Computed properties of Bi6Te7S (Cm)

This crystal was derived from Bi3Te4 (R-3m) by replacing 12.5% of the Te by S in an ordered pattern.

Method
We optimised the atoms and lattice with plane-wave r2SCAN+D3(BJ) in VASP, keeping the symmetry.

Computing times, on virtual CPUs of a shared Intel Xeon server
Method | k-points | One run
r2SCAN+D3(BJ) (VASP) | 7×4×7 | 4.2 min on 16 CPUs
One run is the wall time to compute the 14-atom cell from scratch, at fixed geometry with those k-points, plus any analysis of its bands, orbitals and charges, which differs between methods.

The formation energy's elemental references include the S8 molecule. The density of states is a broadened average over interpolated bands, and can be 20% or more from the value at the Fermi level itself. The k-mesh alone changes the proportions of a cell here by 9.7%, so axial ratios and single lattice constants are uncertain by about that much.

Properties
Property | r2SCAN+D3(BJ)
Formation energy (eV/atom) | −0.196
Volume per atom (Å³) | 33.55
Density of states within 0.4 eV of E_F (states/eV per atom) | 0.41

It has no band gap in r2SCAN+D3(BJ), and the states at the Fermi level are mainly Bi p and Te p.

Stability
Its r2SCAN+D3(BJ) energy of mixing from Bi3Te4 and Bi3S4 in the R-3m structure is +15 meV/atom.

Structure
data_Bi6Te7S
_symmetry_space_group_name_H-M 'Cm'
_symmetry_Int_Tables_number 8
_cell_length_a 26.903
_cell_length_b 4.636
_cell_length_c 7.547
_cell_angle_alpha 90
_cell_angle_beta 93.68
_cell_angle_gamma 90
loop_
_atom_site_label
_atom_site_fract_x
_atom_site_fract_y
_atom_site_fract_z
S1 0.1883 0 0.0629
Te1 0.7024 0 0.5709
Te2 0.2975 0 0.4257
Te3 0.7968 0 0.9359
Te4 0.4339 0 0.1459
Te5 0.9342 0 0.6473
Te6 0.0697 0 0.3545
Te7 0.5668 0 0.8568
Bi1 0.0009 0 0.0025
Bi2 0.503 0 0.4973
Bi3 0.1448 0 0.7333
Bi4 0.6483 0 0.203
Bi5 0.3554 0 0.7811
Bi6 0.858 0 0.2827